Relaxed structures: CrPd3

A uniaxial stress strained CrPd3 along [001]. Positive strain is tensile. The atoms and the rest of the lattice relaxed, so that the only stress is the imposed one.

CrPd3 (Pm-3m), spin-polarized, relaxed in LDA (VASP):
{"group": "Pm-3m", "cell": {"a": 3.802}, "sites": [["Cr", "1a", 0, 0, 0], ["Pd", "3c", 0, 0.5, 0.5]]}

CrPd3 (Pm-3m), spin-polarized, relaxed in MS0 (VASP):
{"group": "Pm-3m", "cell": {"a": 3.86}, "sites": [["Cr", "1a", 0, 0, 0], ["Pd", "3c", 0, 0.5, 0.5]]}

CrPd3 (Pm-3m), -0.5% uniaxial strain along [001], spin-polarized, relaxed in r2SCAN (our DFT code):
{"group": "P4/mmm", "cell": {"a": 3.902, "c": 3.874}, "sites": [["Cr", "1a", 0, 0, 0], ["Pd", "1c", 0.5, 0.5, 0], ["Pd", "2e", 0, 0.5, 0.5]]}

CrPd3 (Pm-3m), -0.5% uniaxial strain along [001], spin-polarized, relaxed in PBEsol (our DFT code):
{"group": "P4/mmm", "cell": {"a": 3.852, "c": 3.825}, "sites": [["Cr", "1a", 0, 0, 0], ["Pd", "1c", 0.5, 0.5, 0], ["Pd", "2e", 0, 0.5, 0.5]]}

CrPd3 (Pm-3m), -0.5% uniaxial strain along [001], spin-polarized, relaxed in r2SCAN+rVV10 (our DFT code):
{"group": "P4/mmm", "cell": {"a": 3.884, "c": 3.857}, "sites": [["Cr", "1a", 0, 0, 0], ["Pd", "1c", 0.5, 0.5, 0], ["Pd", "2e", 0, 0.5, 0.5]]}

CrPd3 (Pm-3m), -0.5% uniaxial strain along [001], spin-polarized, relaxed in MS0 (VASP):
{"group": "P4/mmm", "cell": {"a": 3.868, "c": 3.841}, "sites": [["Cr", "1a", 0, 0, 0], ["Pd", "1c", 0.5, 0.5, 0], ["Pd", "2e", 0, 0.5, 0.5]]}

CrPd3 (Pm-3m), -1% uniaxial strain along [001], spin-polarized, relaxed in r2SCAN (our DFT code):
{"group": "P4/mmm", "cell": {"a": 3.91, "c": 3.855}, "sites": [["Cr", "1a", 0, 0, 0], ["Pd", "1c", 0.5, 0.5, 0], ["Pd", "2e", 0, 0.5, 0.5]]}

CrPd3 (Pm-3m), -1% uniaxial strain along [001], spin-polarized, relaxed in PBEsol (our DFT code):
{"group": "P4/mmm", "cell": {"a": 3.86, "c": 3.806}, "sites": [["Cr", "1a", 0, 0, 0], ["Pd", "1c", 0.5, 0.5, 0], ["Pd", "2e", 0, 0.5, 0.5]]}

CrPd3 (Pm-3m), -1% uniaxial strain along [001], spin-polarized, relaxed in r2SCAN+rVV10 (our DFT code):
{"group": "P4/mmm", "cell": {"a": 3.892, "c": 3.837}, "sites": [["Cr", "1a", 0, 0, 0], ["Pd", "1c", 0.5, 0.5, 0], ["Pd", "2e", 0, 0.5, 0.5]]}

CrPd3 (Pm-3m), -1% uniaxial strain along [001], spin-polarized, relaxed in MS0 (VASP):
{"group": "P4/mmm", "cell": {"a": 3.876, "c": 3.821}, "sites": [["Cr", "1a", 0, 0, 0], ["Pd", "1c", 0.5, 0.5, 0], ["Pd", "2e", 0, 0.5, 0.5]]}

CrPd3 (Pm-3m), -1.5% uniaxial strain along [001], spin-polarized, relaxed in r2SCAN (our DFT code):
{"group": "P4/mmm", "cell": {"a": 3.918, "c": 3.835}, "sites": [["Cr", "1a", 0, 0, 0], ["Pd", "1c", 0.5, 0.5, 0], ["Pd", "2e", 0, 0.5, 0.5]]}

CrPd3 (Pm-3m), -1.5% uniaxial strain along [001], spin-polarized, relaxed in PBEsol (our DFT code):
{"group": "P4/mmm", "cell": {"a": 3.868, "c": 3.787}, "sites": [["Cr", "1a", 0, 0, 0], ["Pd", "1c", 0.5, 0.5, 0], ["Pd", "2e", 0, 0.5, 0.5]]}

CrPd3 (Pm-3m), -1.5% uniaxial strain along [001], spin-polarized, relaxed in LDA (VASP):
{"group": "P4/mmm", "cell": {"a": 3.825, "c": 3.745}, "sites": [["Cr", "1a", 0, 0, 0], ["Pd", "1c", 0.5, 0.5, 0], ["Pd", "2e", 0, 0.5, 0.5]]}

CrPd3 (Pm-3m), -1.5% uniaxial strain along [001], spin-polarized, relaxed in r2SCAN+rVV10 (our DFT code):
{"group": "P4/mmm", "cell": {"a": 3.9, "c": 3.818}, "sites": [["Cr", "1a", 0, 0, 0], ["Pd", "1c", 0.5, 0.5, 0], ["Pd", "2e", 0, 0.5, 0.5]]}

CrPd3 (Pm-3m), -1.5% uniaxial strain along [001], spin-polarized, relaxed in MS0 (VASP):
{"group": "P4/mmm", "cell": {"a": 3.884, "c": 3.802}, "sites": [["Cr", "1a", 0, 0, 0], ["Pd", "1c", 0.5, 0.5, 0], ["Pd", "2e", 0, 0.5, 0.5]]}

CrPd3 (Pm-3m), -1.5% uniaxial strain along [001], spin-polarized, relaxed in HSE06 (our DFT code) (doubtful):
{"group": "P4/mmm", "cell": {"a": 3.946, "c": 3.853}, "sites": [["Cr", "1a", 0, 0, 0], ["Pd", "1c", 0.5, 0.5, 0], ["Pd", "2e", 0, 0.5, 0.5]]}

CrPd3 (Pm-3m), -1.5% uniaxial strain along [001], other dimensions held, spin-polarized, relaxed in r2SCAN (our DFT code):
{"group": "P4/mmm", "cell": {"a": 3.894, "c": 3.835}, "sites": [["Cr", "1a", 0, 0, 0], ["Pd", "1c", 0.5, 0.5, 0], ["Pd", "2e", 0, 0.5, 0.5]]}

CrPd3 (Pm-3m), -1.5% uniaxial strain along [001], other dimensions held, spin-polarized, relaxed in PBEsol (our DFT code):
{"group": "P4/mmm", "cell": {"a": 3.844, "c": 3.787}, "sites": [["Cr", "1a", 0, 0, 0], ["Pd", "1c", 0.5, 0.5, 0], ["Pd", "2e", 0, 0.5, 0.5]]}

CrPd3 (Pm-3m), -1.5% uniaxial strain along [001], other dimensions held, spin-polarized, relaxed in r2SCAN+rVV10 (our DFT code):
{"group": "P4/mmm", "cell": {"a": 3.876, "c": 3.818}, "sites": [["Cr", "1a", 0, 0, 0], ["Pd", "1c", 0.5, 0.5, 0], ["Pd", "2e", 0, 0.5, 0.5]]}

CrPd3 (Pm-3m), -1.5% uniaxial strain along [001], other dimensions held, spin-polarized, relaxed in MS0 (VASP):
{"group": "P4/mmm", "cell": {"a": 3.86, "c": 3.802}, "sites": [["Cr", "1a", 0, 0, 0], ["Pd", "1c", 0.5, 0.5, 0], ["Pd", "2e", 0, 0.5, 0.5]]}
